Relaxed structures from a DFT study of In on Si's site in Si2ON2 (Cmc21)

They can include metastable forms and reference structures, such as a clean host or a free molecule. Learned potentials proposed many of the starting structures, and made any amorphous part.

A periodic cell (InN32O16Si31, net moment 1 μB), relaxed in DD-RSH-CAM:
80
Lattice="8.8846 -5.5009 0 -8.8846 -5.5009 0 0 -5.5009 -9.712" pbc="T T T"
In 1.393 -15.589 -9.654
Si -2.98 -12.895 -9.708
Si -1.565 -10.195 -9.685
Si 1.594 -10.238 -9.709
Si 7.097 -10.085 -9.663
Si 2.806 -7.492 -9.703
Si -2.8 -7.407 -9.704
O -4.54 -12.521 -9.595
O 4.537 -12.498 -9.631
O 0.019 -9.959 -9.476
O -0.394 -14.93 -9.36
N 1.996 -11.726 -8.964
N 2.548 -9.027 -8.964
N -2.022 -11.682 -8.932
N 6.941 -11.644 -8.928
N -6.084 -8.853 -8.899
N -2.445 -8.912 -8.929
N 6.065 -8.922 -8.937
N 1.822 -6.423 -8.902
Si 1.581 -11.887 -7.306
Si -1.565 -11.838 -7.283
Si -5.893 -9.082 -7.262
Si -2.803 -9.062 -7.25
Si 2.84 -9.116 -7.274
Si 1.558 -6.372 -7.264
Si -1.573 -6.274 -7.261
Si 5.921 -9.049 -7.242
O 0.004 -12.162 -7.112
O -0.018 -6.516 -6.952
O -4.345 -9.366 -6.914
O 4.383 -9.35 -6.896
N -6.843 -10.357 -6.553
N -2.487 -13.059 -6.506
N 2.499 -13.107 -6.521
N 1.937 -10.374 -6.545
N -1.889 -10.319 -6.516
N 6.862 -10.294 -6.512
N -2.439 -7.554 -6.507
N 2.427 -7.63 -6.506
Si 1.583 -10.221 -4.885
Si -5.995 -7.481 -4.882
Si -2.852 -7.419 -4.85
Si 2.878 -7.45 -4.882
Si -1.565 -4.673 -4.865
Si 1.593 -4.714 -4.899
Si -1.546 -10.171 -4.844
Si 6.031 -7.419 -4.84
O 0.02 -4.438 -4.696
O 0.029 -9.919 -4.595
O -4.433 -7.183 -4.631
O 4.448 -7.183 -4.63
N 1.948 -11.75 -4.169
N -1.98 -11.654 -4.075
N -6.421 -8.962 -4.108
N 2.508 -8.962 -4.135
N -2.432 -8.908 -4.083
N 6.479 -8.901 -4.076
N -1.985 -6.154 -4.076
N 1.983 -6.206 -4.105
Si 2.995 -9.019 -2.517
Si -7.315 -6.429 -2.532
Si -2.89 -9.05 -2.435
Si 1.577 -6.358 -2.443
Si -1.572 -6.335 -2.416
Si 7.291 -6.271 -2.409
Si -2.771 -3.563 -2.417
Si 2.848 -3.615 -2.449
O -4.463 -9.325 -2.256
O 0.009 -11.929 -2.214
O 4.526 -9.33 -2.224
O 0.004 -6.641 -2.238
N 2.11 -10.389 -1.887
N -6.477 -7.628 -1.68
N 2.489 -7.617 -1.675
N 1.972 -4.869 -1.671
N -2.071 -10.322 -1.635
N -2.499 -7.565 -1.649
N 6.523 -7.59 -1.643
N -1.932 -4.835 -1.643
Si 2.987 -7.411 -0.002

A periodic cell (InN32O16Si31, charge -1), relaxed in DD-RSH-CAM:
80
Lattice="8.8846 -5.5009 0 -8.8846 -5.5009 0 0 -5.5009 -9.712" pbc="T T T"
Si -2.98 -12.899 -9.706
Si -1.571 -10.191 -9.692
Si 7.13 -10.093 -9.653
Si -2.814 -7.406 -9.706
O -4.537 -12.529 -9.573
O 4.527 -12.491 -9.608
O 0.013 -9.959 -9.485
O -0.365 -14.969 -9.287
N 1.993 -11.719 -8.96
N 2.545 -9.023 -8.964
N -2.021 -11.68 -8.935
N 6.935 -11.654 -8.924
N -2.451 -8.912 -8.928
N 6.081 -8.927 -8.942
N -6.098 -8.843 -8.888
N 1.816 -6.421 -8.902
Si 1.59 -11.875 -7.3
Si -1.562 -11.834 -7.287
Si -5.908 -9.077 -7.261
Si 2.835 -9.104 -7.274
Si 1.561 -6.362 -7.27
Si -1.57 -6.274 -7.26
Si -2.811 -9.061 -7.249
Si 5.927 -9.047 -7.247
O 0.007 -12.147 -7.116
O -4.353 -9.359 -6.913
O 4.386 -9.338 -6.909
O -0.018 -6.515 -6.938
N -2.474 -13.061 -6.509
N 2.493 -13.104 -6.513
N -6.843 -10.355 -6.544
N 1.941 -10.366 -6.541
N -1.898 -10.32 -6.515
N 6.857 -10.295 -6.509
N -2.436 -7.557 -6.504
N 2.433 -7.617 -6.511
Si 1.605 -10.215 -4.864
Si -6.006 -7.478 -4.87
Si 2.891 -7.453 -4.882
Si -1.568 -4.67 -4.861
Si 1.596 -4.719 -4.89
Si -1.534 -10.172 -4.843
Si -2.853 -7.424 -4.846
Si 6.038 -7.41 -4.842
O 4.461 -7.146 -4.656
O 0.017 -4.443 -4.696
O 0.037 -9.912 -4.618
O -4.432 -7.199 -4.634
N 1.95 -11.752 -4.168
N 2.543 -8.954 -4.158
N -1.972 -11.651 -4.074
N -6.415 -8.969 -4.106
N -2.421 -8.91 -4.079
N 6.478 -8.895 -4.078
N -1.993 -6.152 -4.075
N 1.985 -6.211 -4.104
Si 2.923 -9.091 -2.494
Si -7.293 -6.353 -2.5
Si -2.88 -9.064 -2.429
Si 1.587 -6.368 -2.438
Si -1.577 -6.33 -2.414
Si 7.32 -6.293 -2.406
Si -2.808 -3.555 -2.419
Si 2.847 -3.606 -2.44
O -4.454 -9.342 -2.258
O 0.007 -12.059 -2.237
O 4.504 -9.299 -2.245
O 0 -6.623 -2.242
N 2.029 -10.362 -1.928
N -6.472 -7.633 -1.684
N 2.49 -7.614 -1.673
N 1.977 -4.873 -1.67
N -2.035 -10.326 -1.633
N -2.497 -7.569 -1.647
N 6.498 -7.584 -1.643
N -1.95 -4.829 -1.646
In 1.43 -10.094 -0.022
Si 2.974 -7.414 -0.008
Si 1.595 -4.733 0.001
Si 2.798 -1.983 -0.006

A periodic cell (InN32O16Si31, charge -2, net moment 1 μB), relaxed in DD-RSH-CAM:
80
Lattice="8.8846 -5.5009 0 -8.8846 -5.5009 0 0 -5.5009 -9.712" pbc="T T T"
Si -2.987 -12.91 -9.707
Si -1.565 -10.195 -9.693
Si -2.818 -7.406 -9.703
O 4.504 -12.566 -9.618
O -4.537 -12.515 -9.578
Si 7.289 -10.082 -9.562
O 0.022 -9.964 -9.498
N 2.006 -11.713 -8.979
N 2.535 -8.996 -8.983
N 6.082 -8.936 -8.977
N 2.666 -14.384 -8.936
N -2.015 -11.685 -8.94
N 6.907 -11.669 -8.909
N -2.439 -8.92 -8.934
N 1.815 -6.36 -8.929
O -0.45 -15.06 -8.545
Si 1.605 -11.868 -7.319
Si -1.555 -11.835 -7.291
Si -5.954 -9.095 -7.32
Si -2.827 -9.065 -7.262
Si 2.84 -9.078 -7.297
Si 5.952 -9.05 -7.272
Si -1.574 -6.274 -7.258
Si 1.541 -6.341 -7.304
O 0.02 -12.098 -7.119
O -4.382 -9.355 -6.992
O 4.394 -9.283 -6.944
O -0.026 -6.537 -6.925
N 1.974 -10.361 -6.56
N -2.441 -13.071 -6.507
N 2.492 -13.112 -6.54
N -6.844 -10.361 -6.542
N -1.927 -10.329 -6.511
N 6.782 -10.334 -6.473
N -2.432 -7.576 -6.497
N 2.416 -7.604 -6.527
Si 1.624 -10.216 -4.884
Si -6.006 -7.49 -4.896
Si 2.89 -7.452 -4.903
Si -1.584 -4.678 -4.862
Si 1.59 -4.723 -4.902
Si -1.531 -10.173 -4.845
Si -2.847 -7.438 -4.843
Si 6.051 -7.406 -4.845
O 0.048 -9.918 -4.654
O 4.467 -7.144 -4.688
O 0.007 -4.46 -4.708
O -4.43 -7.225 -4.649
N 1.967 -11.753 -4.195
N 2.552 -8.954 -4.167
N -1.975 -11.641 -4.06
N -6.42 -8.974 -4.117
N -2.404 -8.913 -4.064
N 6.497 -8.885 -4.074
N -2.002 -6.157 -4.066
N 1.988 -6.212 -4.113
Si 2.942 -9.101 -2.495
Si 1.59 -6.369 -2.45
Si -7.254 -6.342 -2.513
Si 2.857 -3.605 -2.451
Si -2.859 -9.076 -2.402
Si -1.58 -6.328 -2.412
Si 7.351 -6.265 -2.386
Si -2.78 -3.531 -2.416
O 0.039 -12.053 -2.298
O -4.444 -9.345 -2.274
O 4.533 -9.241 -2.26
O 0.001 -6.613 -2.251
N 2.144 -10.404 -1.911
N -6.464 -7.64 -1.697
N 2.484 -7.616 -1.697
N 1.984 -4.873 -1.684
N -1.999 -10.309 -1.593
N -2.494 -7.562 -1.645
N 6.535 -7.57 -1.631
N -1.945 -4.823 -1.648
In 1.136 -10.036 -0.098
Si 2.941 -7.458 -0.023
Si 1.609 -4.725 -0.012
Si 2.785 -1.935 -0.015

A periodic cell (InN32O16Si31, charge -3), relaxed in DD-RSH-CAM:
80
Lattice="8.8846 -5.5009 0 -8.8846 -5.5009 0 0 -5.5009 -9.712" pbc="T T T"
Si -1.544 -10.22 -9.691
Si -2.788 -7.419 -9.691
O 4.517 -12.643 -9.584
O -4.54 -12.416 -9.614
O 0.045 -9.959 -9.503
Si 7.35 -10.038 -9.524
N 6 -8.955 -9.142
N -1.981 -11.724 -8.956
N 2.066 -11.662 -8.985
N 2.559 -8.937 -8.999
N 2.542 -14.358 -8.939
N 6.931 -11.679 -8.903
N -2.42 -8.949 -8.938
N 1.798 -6.303 -8.941
O 7.854 -9.539 -7.958
Si 6.247 -9.145 -7.38
Si -1.513 -11.867 -7.302
Si 1.671 -11.813 -7.325
Si -5.983 -9.086 -7.338
Si -2.827 -9.103 -7.274
Si 2.993 -9.038 -7.325
Si 1.539 -6.336 -7.31
Si -1.595 -6.262 -7.228
O 0.084 -12.025 -7.15
O -4.403 -9.369 -7.064
O 4.547 -9.182 -7.059
O -0.025 -6.533 -6.923
N 2.089 -10.32 -6.567
N -2.32 -13.133 -6.508
N 2.514 -13.09 -6.546
N -1.945 -10.377 -6.523
N -6.871 -10.339 -6.544
N -2.405 -7.644 -6.498
N 2.46 -7.578 -6.542
N -2.351 -5.027 -6.298
Si -1.525 -10.211 -4.861
Si 1.657 -10.184 -4.909
Si -5.997 -7.473 -4.898
Si 6.082 -7.461 -4.883
Si 2.918 -7.427 -4.913
Si 1.551 -4.707 -4.907
Si -2.83 -7.474 -4.85
Si -1.647 -4.749 -4.82
O 0.065 -9.929 -4.718
O 4.499 -7.143 -4.716
O -0.039 -4.485 -4.719
O -4.419 -7.255 -4.647
N 2.002 -11.713 -4.19
N 2.555 -8.919 -4.157
N -1.943 -11.693 -4.09
N -2.405 -8.961 -4.078
N -6.467 -8.943 -4.123
N 2.003 -6.188 -4.115
N 6.472 -8.922 -4.045
N -1.971 -6.233 -4.024
Si 2.921 -9.083 -2.479
Si -7.272 -6.301 -2.515
Si 2.85 -3.564 -2.463
Si -2.856 -9.109 -2.406
Si -1.56 -6.357 -2.391
Si 1.608 -6.337 -2.447
Si 7.332 -6.281 -2.404
Si -2.8 -3.556 -2.396
O 0.031 -12.057 -2.291
O -4.458 -9.324 -2.316
O 4.507 -9.283 -2.227
O 0.029 -6.616 -2.214
N 2.035 -10.335 -1.89
N -6.458 -7.591 -1.709
N -2.494 -7.576 -1.676
N 2.507 -7.58 -1.696
N 1.985 -4.834 -1.691
N -2.02 -10.35 -1.632
N 6.529 -7.593 -1.631
N -1.94 -4.845 -1.642
In 0.972 -9.992 -0.098
Si 2.942 -7.451 -0.019
Si -3.012 -7.417 -0.036
Si 1.64 -4.678 -0.012
Si 2.79 -1.869 -0.026

A periodic cell (InN32O16Si31, charge -4, net moment 1 μB), relaxed in DD-RSH-CAM:
80
Lattice="8.8846 -5.5009 0 -8.8846 -5.5009 0 0 -5.5009 -9.712" pbc="T T T"
Si -1.571 -10.247 -9.681
Si -2.816 -7.471 -9.698
O 4.518 -12.588 -9.629
O -4.515 -12.51 -9.603
Si 7.352 -10.179 -9.553
O 0.017 -9.975 -9.499
N 6.137 -8.981 -9.075
N 2.081 -11.636 -8.981
N 2.51 -8.907 -9.002
N 1.82 -6.217 -8.965
N 2.669 -14.355 -8.941
N 6.899 -11.769 -8.919
N -1.988 -11.747 -8.943
N -2.473 -8.997 -8.939
O 7.82 -9.945 -7.822
Si 1.546 -6.284 -7.353
Si -1.511 -11.89 -7.299
Si 1.676 -11.799 -7.326
Si 6.201 -9.213 -7.332
Si -5.944 -9.065 -7.334
Si 2.953 -9.006 -7.337
Si -1.522 -6.114 -7.268
Si -2.805 -9.081 -7.249
O 0.088 -12.036 -7.147
O 4.512 -9.17 -7.104
O -4.378 -9.351 -6.978
O 0.01 -6.558 -6.893
N 2.067 -10.296 -6.566
N 2.472 -7.538 -6.558
N -2.279 -13.192 -6.505
N 2.52 -13.064 -6.541
N -1.942 -10.4 -6.523
N -6.867 -10.299 -6.548
N -2.35 -7.627 -6.506
N -2.489 -5.069 -6.212
Si -1.532 -10.223 -4.862
Si 1.652 -10.165 -4.901
Si -2.819 -7.472 -4.882
Si 6.094 -7.49 -4.884
Si -5.997 -7.447 -4.891
Si 2.919 -7.399 -4.932
Si 1.541 -4.683 -4.921
Si -1.676 -4.778 -4.796
O 0.056 -9.932 -4.71
O 4.513 -7.154 -4.744
O -0.061 -4.495 -4.748
O -4.414 -7.26 -4.65
N 2.017 -11.68 -4.17
N 2.549 -8.888 -4.173
N -1.941 -11.718 -4.103
N -2.419 -8.974 -4.09
N -6.501 -8.91 -4.115
N 2.023 -6.152 -4.123
N 6.469 -8.939 -4.025
N -1.97 -6.26 -3.999
Si 2.907 -9.056 -2.49
Si -7.297 -6.253 -2.485
Si 1.628 -6.308 -2.456
Si 2.828 -3.519 -2.456
Si -2.871 -9.127 -2.423
Si -1.55 -6.39 -2.377
Si 7.31 -6.319 -2.411
Si -2.818 -3.595 -2.389
O 0.012 -12.077 -2.32
O -4.481 -9.293 -2.319
O 0.049 -6.581 -2.251
O 4.486 -9.332 -2.239
N 1.954 -10.258 -1.902
N -2.089 -10.403 -1.656
N -2.476 -7.617 -1.662
N -6.458 -7.541 -1.704
N 2.572 -7.526 -1.729
N 1.968 -4.797 -1.691
N 6.519 -7.64 -1.636
N -1.962 -4.883 -1.63
In 0.821 -9.521 -0.224
Si -2.975 -7.468 -0.018
Si 2.951 -7.431 -0.024
Si 1.619 -4.663 -0.011
Si 2.769 -1.819 -0.01

A periodic cell (InN32O16Si31, charge -5), relaxed in DD-RSH-CAM:
80
Lattice="8.8846 -5.5009 0 -8.8846 -5.5009 0 0 -5.5009 -9.712" pbc="T T T"
O 4.474 -12.618 -9.579
Si -2.814 -7.44 -9.649
Si 7.29 -10.039 -9.52
Si -1.348 -10.275 -9.365
N 5.902 -9.02 -9.145
N -2.146 -11.845 -9.023
N 1.977 -11.67 -9.003
N 2.589 -8.972 -9
N 1.745 -6.344 -8.953
N 2.512 -14.366 -8.944
N 6.899 -11.671 -8.875
N -2.446 -8.922 -8.877
O 7.858 -9.439 -8.032
Si -1.38 -11.598 -7.485
Si 6.282 -9.037 -7.377
Si 1.627 -11.818 -7.317
Si -5.997 -9.079 -7.345
Si 3.008 -9.049 -7.327
Si 1.512 -6.353 -7.318
Si -2.845 -9.08 -7.228
Si -1.631 -6.254 -7.204
O -4.436 -9.346 -7.045
O 4.55 -9.156 -7.005
O 0.111 -12.144 -6.945
O -0.051 -6.529 -6.919
N 2.55 -13.075 -6.564
N -6.889 -10.35 -6.564
N 2.092 -10.326 -6.571
N 2.44 -7.591 -6.552
N -2.287 -13.038 -6.542
N -2.449 -7.594 -6.451
N -2.084 -10.353 -6.404
N 6.597 -10.454 -6.307
Si 1.636 -10.204 -4.919
Si -5.992 -7.481 -4.912
Si 2.933 -7.456 -4.927
Si 6.116 -7.44 -4.931
Si 1.556 -4.733 -4.92
Si -1.56 -10.217 -4.831
Si -2.826 -7.448 -4.796
Si -1.643 -4.715 -4.794
O 0.052 -9.942 -4.71
O 4.502 -7.165 -4.724
O -0.02 -4.5 -4.698
O -4.426 -7.249 -4.601
N 1.983 -11.738 -4.2
N -6.449 -8.968 -4.156
N 2.55 -8.947 -4.163
N 2.001 -6.221 -4.138
N -1.971 -11.683 -4.043
N -2.375 -8.93 -4.044
N 6.5 -8.891 -4.017
N -1.988 -6.192 -3.986
Si 2.94 -9.118 -2.483
Si 1.609 -6.371 -2.464
Si -7.294 -6.328 -2.526
Si 2.862 -3.597 -2.495
O -4.446 -9.297 -2.352
Si -2.841 -9.098 -2.404
Si 7.296 -6.291 -2.375
O 0.008 -12.028 -2.287
Si -1.584 -6.301 -2.32
Si -2.751 -3.584 -2.338
O 4.523 -9.277 -2.247
O 0.028 -6.611 -2.227
N 2.071 -10.384 -1.888
N -6.535 -7.655 -1.734
N -2.509 -7.589 -1.686
N 2.481 -7.629 -1.702
N 2.111 -4.912 -1.724
N -2.045 -10.352 -1.613
N 6.506 -7.585 -1.59
N -1.933 -4.84 -1.552
O 0.14 -4.187 -0.194
In 0.934 -10.009 -0.119
Si -3.108 -7.48 -0.068
Si 1.647 -4.664 -0.073
Si 2.903 -7.451 -0.021
O -4.634 -6.958 -0.011
Si 2.721 -1.916 -0.05

A periodic cell (InN32O16Si31, net moment 1 μB), relaxed in DD-RSH-CAM:
80
Lattice="8.8846 -5.5009 0 -8.8846 -5.5009 0 0 -5.5009 -9.712" pbc="T T T"
Si -2.961 -12.892 -9.703
Si -1.575 -10.192 -9.694
O -4.531 -12.495 -9.555
O 4.517 -12.506 -9.614
Si 7.085 -10.108 -9.648
O 0.009 -9.949 -9.483
O -0.41 -15.018 -9.202
N 1.996 -11.711 -8.958
N 2.501 -8.989 -8.959
N -2.012 -11.681 -8.932
N 6.899 -11.664 -8.932
N -6.123 -8.851 -8.889
N -2.456 -8.92 -8.929
N 6.054 -8.925 -8.947
N 1.915 -6.344 -8.903
Si 1.584 -11.868 -7.297
Si -1.56 -11.834 -7.28
Si -5.906 -9.059 -7.26
Si 2.835 -9.104 -7.265
Si -1.589 -6.282 -7.279
Si -2.808 -9.066 -7.249
Si 5.928 -9.048 -7.245
Si 1.572 -6.345 -7.193
O 0.008 -12.15 -7.113
O -0.004 -6.551 -7.08
O -4.357 -9.354 -6.924
O 4.383 -9.345 -6.92
N -2.475 -13.064 -6.509
N 2.495 -13.094 -6.515
N 1.932 -10.354 -6.543
N -6.838 -10.347 -6.537
N -1.9 -10.323 -6.51
N 6.867 -10.304 -6.517
N -2.422 -7.563 -6.5
N 2.454 -7.603 -6.505
Si 1.597 -10.21 -4.864
Si -5.999 -7.468 -4.872
Si 2.912 -7.452 -4.863
Si -1.567 -4.675 -4.865
Si 1.601 -4.711 -4.872
Si -1.534 -10.17 -4.838
Si -2.85 -7.425 -4.845
Si 6.053 -7.412 -4.839
O 0.022 -4.457 -4.71
O 0.036 -9.898 -4.608
O -4.429 -7.188 -4.636
O 4.475 -7.143 -4.642
N 1.945 -11.749 -4.169
N 2.548 -8.956 -4.158
N -1.954 -11.655 -4.07
N -6.408 -8.964 -4.107
N -2.431 -8.913 -4.077
N 6.488 -8.899 -4.083
N -1.986 -6.156 -4.077
N 1.991 -6.21 -4.102
Si 2.944 -9.096 -2.5
Si -7.295 -6.353 -2.507
Si 2.849 -3.623 -2.45
Si -2.88 -9.06 -2.428
Si 1.579 -6.378 -2.437
Si -1.578 -6.33 -2.416
Si 7.323 -6.292 -2.401
Si -2.795 -3.558 -2.425
O 0.015 -12.04 -2.196
O -4.457 -9.335 -2.236
O 4.517 -9.298 -2.247
O -0.002 -6.636 -2.237
N 2.063 -10.379 -1.919
N -6.478 -7.644 -1.686
N 2.472 -7.633 -1.666
N 1.977 -4.881 -1.671
N -2.031 -10.32 -1.631
N -2.501 -7.566 -1.644
N 6.502 -7.587 -1.647
N -1.945 -4.831 -1.648
In 1.354 -9.963 -0.099
Si 2.868 -2.033 -0.056
Si 2.97 -7.412 -0.009
Si 1.578 -4.738 -0.006
Si -2.827 -1.923 -0.004

A periodic cell (InN32O16Si31, charge +1, net moment 2 μB), relaxed in DD-RSH-CAM:
80
Lattice="8.8846 -5.5009 0 -8.8846 -5.5009 0 0 -5.5009 -9.712" pbc="T T T"
Si -2.965 -12.89 -9.703
Si -1.569 -10.198 -9.686
Si 7.053 -10.093 -9.664
O -4.542 -12.488 -9.571
O 4.533 -12.508 -9.635
O 0.014 -9.959 -9.471
O -0.442 -14.936 -9.316
N 2.002 -11.725 -8.959
N 2.503 -9.002 -8.956
N -2.02 -11.683 -8.927
N 6.921 -11.65 -8.939
N -6.089 -8.865 -8.898
N -2.447 -8.916 -8.929
N 6.031 -8.922 -8.939
N 1.909 -6.355 -8.903
Si 1.575 -11.884 -7.302
Si -1.565 -11.84 -7.277
Si -5.882 -9.067 -7.258
Si 2.839 -9.123 -7.263
Si -1.592 -6.278 -7.28
Si -2.796 -9.067 -7.249
Si 5.92 -9.051 -7.239
Si 1.571 -6.356 -7.185
O 0.003 -12.17 -7.114
O -0.005 -6.543 -7.079
O -4.342 -9.365 -6.917
O 4.379 -9.358 -6.902
N -2.49 -13.063 -6.505
N 2.5 -13.102 -6.522
N -6.832 -10.351 -6.548
N 1.923 -10.367 -6.545
N -1.886 -10.323 -6.511
N 6.87 -10.301 -6.52
N -2.425 -7.559 -6.505
N 2.45 -7.621 -6.503
Si 1.574 -10.219 -4.882
Si -5.989 -7.473 -4.883
Si 2.899 -7.451 -4.865
Si -1.565 -4.678 -4.867
Si 1.597 -4.708 -4.883
Si -1.546 -10.171 -4.839
Si -2.85 -7.42 -4.849
Si 6.046 -7.421 -4.836
O 0.024 -4.452 -4.714
O 0.028 -9.905 -4.584
O -4.431 -7.176 -4.632
O 4.462 -7.182 -4.618
N 1.94 -11.752 -4.169
N -1.963 -11.659 -4.072
N -6.418 -8.957 -4.109
N 2.515 -8.966 -4.138
N -2.443 -8.912 -4.082
N 6.488 -8.906 -4.079
N -1.979 -6.158 -4.077
N 1.988 -6.208 -4.105
Si 3.011 -9.024 -2.523
Si -7.322 -6.428 -2.538
Si 2.843 -3.634 -2.458
Si -2.897 -9.048 -2.435
Si 1.569 -6.372 -2.443
Si -1.573 -6.338 -2.417
Si 7.289 -6.27 -2.404
Si -2.76 -3.569 -2.42
O 0.013 -11.906 -2.177
O -4.473 -9.31 -2.235
O 4.536 -9.332 -2.222
O 0.001 -6.658 -2.235
N 2.129 -10.4 -1.884
N -6.495 -7.64 -1.679
N 2.476 -7.636 -1.669
N 1.968 -4.88 -1.672
N -2.083 -10.321 -1.635
N -2.508 -7.563 -1.645
N 6.53 -7.596 -1.646
N -1.926 -4.839 -1.644
In 1.337 -9.97 -0.009
Si 2.989 -7.41 -0.004
Si 1.576 -4.751 -0.003
Si 2.868 -2.049 -0.041
Si -2.805 -1.92 -0.001
